Relaxed structures: CoV

In CoV, a fraction x of the V atoms was replaced by Hf. Every composition used one cell of 8 atoms with 4 of these sites, and the atoms and the lattice relaxed.

CoV (Pm-3m), spin-polarized, relaxed in rev-vdW-DF2 (VASP):
{"group": "Pm-3m", "cell": {"a": 2.875}, "sites": [["Co", "1a", 0, 0, 0], ["V", "1b", 0.5, 0.5, 0.5]]}

CoV (Pm-3m), spin-polarized, relaxed in r2SCAN-L (VASP):
{"group": "Pm-3m", "cell": {"a": 2.893}, "sites": [["Co", "1a", 0, 0, 0], ["V", "1b", 0.5, 0.5, 0.5]]}

Co4HfV3 (Im-3m), spin-polarized, relaxed in PBEsol (our DFT code):
{"group": "Im-3m", "cell": {"a": 5.86}, "sites": [["Co", "8c", 0.25, 0.25, 0.25], ["Hf", "2a", 0, 0, 0], ["V", "6b", 0, 0, 0.5]]}

Co4HfV3 (Im-3m), spin-polarized, relaxed in r2SCAN-L (VASP):
{"group": "Im-3m", "cell": {"a": 5.938}, "sites": [["Co", "8c", 0.25, 0.25, 0.25], ["Hf", "2a", 0, 0, 0], ["V", "6b", 0, 0, 0.5]]}

Co4HfV3 (Im-3m), spin-polarized, relaxed in HSE06 (our DFT code):
{"group": "Im-3m", "cell": {"a": 5.99}, "sites": [["Co", "8c", 0.25, 0.25, 0.25], ["Hf", "2a", 0, 0, 0], ["V", "6b", 0, 0, 0.5]]}

Co2HfV (P4/mmm), spin-polarized, relaxed in r2SCAN (our DFT code):
{"group": "P4/mmm", "cell": {"a": 4.263, "c": 3.082}, "sites": [["Co", "2f", 0, 0.5, 0], ["Hf", "1d", 0.5, 0.5, 0.5], ["V", "1b", 0, 0, 0.5]]}

Co2HfV (P4/mmm), spin-polarized, relaxed in PBEsol (our DFT code):
{"group": "P4/mmm", "cell": {"a": 4.208, "c": 3.045}, "sites": [["Co", "2f", 0, 0.5, 0], ["Hf", "1d", 0.5, 0.5, 0.5], ["V", "1b", 0, 0, 0.5]]}

Co2HfV (P4/mmm), spin-polarized, relaxed in rev-vdW-DF2 (VASP):
{"group": "P4/mmm", "cell": {"a": 4.228, "c": 3.063}, "sites": [["Co", "2f", 0, 0.5, 0], ["Hf", "1d", 0.5, 0.5, 0.5], ["V", "1b", 0, 0, 0.5]]}

Co2HfV (P4/mmm), spin-polarized, relaxed in r2SCAN-L (VASP):
{"group": "P4/mmm", "cell": {"a": 4.265, "c": 3.09}, "sites": [["Co", "2f", 0, 0.5, 0], ["Hf", "1d", 0.5, 0.5, 0.5], ["V", "1b", 0, 0, 0.5]]}

Co2HfV (P4/mmm), spin-polarized, relaxed in HSE06 (our DFT code):
{"group": "P4/mmm", "cell": {"a": 4.304, "c": 3.114}, "sites": [["Co", "2f", 0, 0.5, 0], ["Hf", "1d", 0.5, 0.5, 0.5], ["V", "1b", 0, 0, 0.5]]}

Co4Hf3V (Im-3m), spin-polarized, relaxed in PBEsol (our DFT code):
{"group": "Im-3m", "cell": {"a": 6.128}, "sites": [["Co", "8c", 0.25, 0.25, 0.25], ["Hf", "6b", 0, 0, 0.5], ["V", "2a", 0, 0, 0]]}

Co4Hf3V (Im-3m), spin-polarized, relaxed in r2SCAN-L (VASP):
{"group": "Im-3m", "cell": {"a": 6.213}, "sites": [["Co", "8c", 0.25, 0.25, 0.25], ["Hf", "6b", 0, 0, 0.5], ["V", "2a", 0, 0, 0]]}

Co4Hf3V (Im-3m), spin-polarized, relaxed in HSE06 (our DFT code):
{"group": "Im-3m", "cell": {"a": 6.28}, "sites": [["Co", "8c", 0.25, 0.25, 0.25], ["Hf", "6b", 0, 0, 0.5], ["V", "2a", 0, 0, 0]]}

CoHf (Pm-3m), spin-polarized, relaxed in r2SCAN (our DFT code):
{"group": "Pm-3m", "cell": {"a": 3.169}, "sites": [["Co", "1a", 0, 0, 0], ["Hf", "1b", 0.5, 0.5, 0.5]]}

CoHf (Pm-3m), spin-polarized, relaxed in r2SCAN-L (VASP):
{"group": "Pm-3m", "cell": {"a": 3.167}, "sites": [["Co", "1a", 0, 0, 0], ["Hf", "1b", 0.5, 0.5, 0.5]]}

CoHf (Pm-3m), spin-polarized, relaxed in HSE06 (our DFT code):
{"group": "Pm-3m", "cell": {"a": 3.208}, "sites": [["Co", "1a", 0, 0, 0], ["Hf", "1b", 0.5, 0.5, 0.5]]}
